Computed properties of Cr6IrRh (Pm-3)

Cr6IrRh was modelled from Cr3Ir (Pm-3n) by replacing 50% of the Ir by Rh in an ordered pattern.

How was it computed?
We optimised the atoms and lattice with plane-wave r2SCAN in VASP, keeping the symmetry. We then ran AM05 (VASP) on the result. For comparison we relaxed it with PBEsol (Quantum ESPRESSO) and the machine-learned potential PET-OMat-S.

Computing times, on virtual CPUs of a shared Intel Xeon server
Method | k-points | One run
r2SCAN (VASP) | 8×8×8 | not given
r2SCAN (GPAW) | 8×8×8 | 2.6 min on 8 CPUs
PBEsol (Quantum ESPRESSO) | 8×8×8 | not given
AM05 (VASP) | 8×8×8 | not given
v2-sregTM (VASP) | 8×8×8 | not given
SCAN (VASP) | 8×8×8 | not given
PET-OMat-S | n/a | under 1 s on 1 CPU
One run is the wall time to compute the 8-atom cell from scratch, at fixed geometry with those k-points, plus any analysis of its bands, orbitals and charges, which differs between methods.

The properties listed below are for a state with no moment on Cr. The density of states is a broadened average over interpolated bands, and can be 20% or more from the value at the Fermi level itself.

What does the calculation predict?
Method | Formation energy (eV/atom) | Volume per atom (Å³) | Bulk modulus (GPa) | Density of states at E_F (states/eV per atom)
r2SCAN | 0.228 | 12.14 | n/a | 1.41
PBEsol | −0.004 | 12.03 | n/a | 1.52
PET-OMat-S | −0.014 | 12.49 | 227 | n/a
AM05 | n/a | n/a | n/a | 1.56

It has no band gap in r2SCAN, and the states at the Fermi level are mainly Cr d.

What is known of its stability?
At 0 K, PET-OMat-S finds no imaginary vibration in a supercell of 64 atoms. In r2SCAN it is unstable against its elements.

Where are the atoms?
The crystal is cubic (Pm-3). Its primitive cell in fractional coordinates:
a, b, c = 4.596, 4.596, 4.596 Å; α, β, γ = 90°, 90°, 90°
Cr 0.2514 0 0.5
Cr 0.7486 0 0.5
Cr 0.5 0.7486 0
Cr 0.5 0.2514 0
Cr 0 0.5 0.7486
Cr 0 0.5 0.2514
Ir 0 0 0
Rh 0.5 0.5 0.5